Crystal record: Ni2AuIn (P42/mmc)

This crystal was derived from Ni2AuIn (Fm-3m) by rearranging the In and Au atoms into a pattern of space group P42/mmc.

Structure relaxed by r2SCAN in the program VASP. Relaxed separately: the machine-learned potential PET-OMat-S.

Computing times, on virtual CPUs of a shared Intel Xeon server
Method | k-points | One run
r2SCAN (VASP) | 6×6×6 | not given
r2SCAN (GPAW) | 6×6×6 | 15 min on 8 CPUs
MGGAC (VASP) | 6×6×6 | not given
PET-OMat-S | n/a | under 1 s on 1 CPU
One run is the wall time to compute the 16-atom cell from scratch, at fixed geometry with those k-points, plus any analysis of its bands, orbitals and charges, which differs between methods.

The properties listed below are for a state with no moment on Ni. The density of states is a broadened average over interpolated bands, and can be 20% or more from the value at the Fermi level itself.

data_Ni2AuIn
_symmetry_space_group_name_H-M 'P42/mmc'
_symmetry_Int_Tables_number 131
_cell_length_a 6.199
_cell_length_b 6.199
_cell_length_c 6.009
_cell_angle_alpha 90
_cell_angle_beta 90
_cell_angle_gamma 90
loop_
_atom_site_label
_atom_site_fract_x
_atom_site_fract_y
_atom_site_fract_z
Ni1 0.2502 0.2502 0.25
In1 0 0.5 0
In2 0.5 0.5 0
Au1 0 0 0
Au2 0.5 0 0

Method | Formation energy (eV/atom) | Volume per atom (Å³) | Density of states within 0.4 eV of E_F (states/eV per atom)
r2SCAN | −0.048 | 14.43 | 0.62
PET-OMat-S | −0.054 | 14.81 | n/a

It has no band gap in r2SCAN, and the states at the Fermi level are mainly Ni d.

At 0 K, PET-OMat-S finds almost no stiffness against one strain. In r2SCAN another ordering, of space group Fm-3m, lies 41 meV/atom lower.